Relaxed structures: Ga3AlAs4

In strained Ga3AlAs4, one Al atom in 4 was replaced by Zn or Sn. All runs used one cell of 32 atoms, in which the atoms and the lattice normal to the strained plane relaxed.

Ga3AlAs4 (I222), under +0.5% of biaxial strain in the (100) plane, relaxed in PBEsol (GPAW):
{"group": "I222", "cell": {"a": 5.665, "b": 5.717, "c": 11.435}, "sites": [["Al", "2c", 0, 0, 0.5], ["As", "8k", 0.2495, 0.2497, 0.6247], ["Ga", "2a", 0, 0, 0], ["Ga", "4j", 0, 0.5, 0.2499]]}

Zn substituting for Al in Ga3AlAs4 (I222), under +0.5% of biaxial strain in the (100) plane, 1 in 4, relaxed in PBEsol (GPAW):
{"group": "F222", "cell": {"a": 11.275, "b": 11.435, "c": 22.87}, "sites": [["Al", "4a", 0, 0, 0], ["Al", "4c", 0.25, 0.25, 0.25], ["Al", "4d", 0.25, 0.25, 0.75], ["As", "16k", 0.1229, 0.1235, 0.5619], ["As", "16k", 0.1247, 0.1244, 0.812], ["As", "16k", 0.1253, 0.1251, 0.0622], ["As", "16k", 0.1255, 0.1256, 0.313], ["Ga", "8g", 0, 0, 0.2509], ["Ga", "8h", 0.25, 0.25, 0.5012], ["Ga", "16k", 0.0016, 0.25, 0.8755], ["Ga", "16k", 0.2494, 0.0016, 0.6244], ["Zn", "4b", 0, 0, 0.5]]}

Sn substituting for Al in Ga3AlAs4 (I222), under +0.5% of biaxial strain in the (100) plane, 1 in 4, relaxed in PBEsol (GPAW):
{"group": "F222", "cell": {"a": 11.435, "b": 11.512, "c": 22.87}, "sites": [["Al", "4b", 0, 0, 0.5], ["Al", "4c", 0.25, 0.25, 0.25], ["Al", "4d", 0.25, 0.25, 0.75], ["As", "16k", 0.1241, 0.1242, 0.4377], ["As", "16k", 0.1245, 0.1244, 0.6891], ["As", "16k", 0.1257, 0.1257, 0.1876], ["As", "16k", 0.1319, 0.1319, 0.9334], ["Ga", "8g", 0, 0, 0.2487], ["Ga", "8h", 0.25, 0.25, 0.0016], ["Ga", "16k", 0.0017, 0.2469, 0.3733], ["Ga", "16k", 0.2469, 0.0017, 0.3734], ["Sn", "4a", 0, 0, 0]]}
